Computed properties of NbTaAl2 (Cmmm)

This crystal was built from TiTaAl2 (Cmmm; itself made from TiAl by substitution) by replacing Ti by Nb.

Method
The geometry is from r2SCAN (our DFT code, 500 eV cutoff) under symmetry constraints. Values from the hybrid HSE06 (our DFT code) follow a separate relaxation.

Computing times, on virtual CPUs of a shared AMD EPYC server
Method | k-points | One run
r2SCAN (our DFT code) | 8×8×13 | 40 s on 1 CPU
SCAN (VASP) | 8×8×13 | not given
HSE06 (our DFT code) | 7×7×11 | 62 s on 2 CPUs
PBEsol+DMFT (w2dynamics) | 16×10×10 | not given
One run is the wall time to compute the 4-atom cell from scratch, at fixed geometry with those k-points, plus any analysis of its bands, orbitals and charges, which differs between methods. DMFT's k-points and times are for primitive cells, which can have fewer atoms, and one run covers its bands and all the iterations of its loop.

The plasma energy is the unscreened one, from the bands' slopes on the Fermi surface, which was sampled on a fine grid of its own, and not on the k-mesh. It is not the plasmon's energy, which is shifted by transitions between bands. Among metals that have been measured, Drude fits to optical data mostly come within 10% of such values for simple and noble metals. They are up to about 40% lower for transition metals and their compounds, and lower still for strongly correlated ones. The mean over directions is a root mean square. Spin-orbit coupling can matter with Ta: in tests on metals with 5d elements, it lowered the plasma energy by 5% typically and 17% at most. The product ρλ of resistivity and mean free path follows from the Fermi surface alone, which was sampled on a fine grid of its own, and not on the k-mesh. It assumes one mean free path λ for all electrons, and gives neither ρ nor λ by itself. The smaller it is, the less resistivity a thin film's or wire's surfaces add. As a guide to real films it is rough: among metals that have been measured, fits to resistivity against thickness match it for some, and are larger for most, at times tenfold. The mean over directions is a harmonic one. Spin-orbit coupling can matter with Ta: in tests on W and Pt, it raised ρλ by 10 to 25%. HSE06 tends to make a metal's bands too wide and its moments too large, so a GGA is often nearer to measurement.

Structure
The crystal is orthorhombic (Cmmm). Its primitive cell in POSCAR format:
NbTaAl2
1.0
2.8242 -4.1741 0
2.8242 4.1741 0
0 0 2.8222
Al Nb Ta
2 1 1
Direct
0 0.5 0
0.5 0 0
0 0 0.5
0.5 0.5 0.5

Properties
Formation energy (eV/atom): r2SCAN gives −0.310, HSE06 gives −0.334
Volume per atom (Å³): r2SCAN gives 16.63, HSE06 gives 16.55
Drude plasma energy (mean over directions), in eV: r2SCAN gives 5.66
Resistivity times mean free path, ρλ (mean over directions), in 10⁻¹⁶ Ω m²: r2SCAN gives 11.4

It has no band gap in r2SCAN, and the states at the Fermi level are mainly Nb d and Ta d. It has none in HSE06 either. Dynamical mean-field theory (PBEsol+DMFT in w2dynamics; U = 3 eV and J = 0.48 eV on Nb d) describes the paramagnet at 600 K. Such results depend on U and J. The paramagnet is a Fermi liquid. It has a mass enhancement of 1.1 and no large unscreened d moment.

Stability
At 0 K, r2SCAN finds no imaginary vibration at the zone centre, though PBEsol in our DFT code finds an imaginary vibration in a supercell of 180 atoms, which may only come from too few k-points.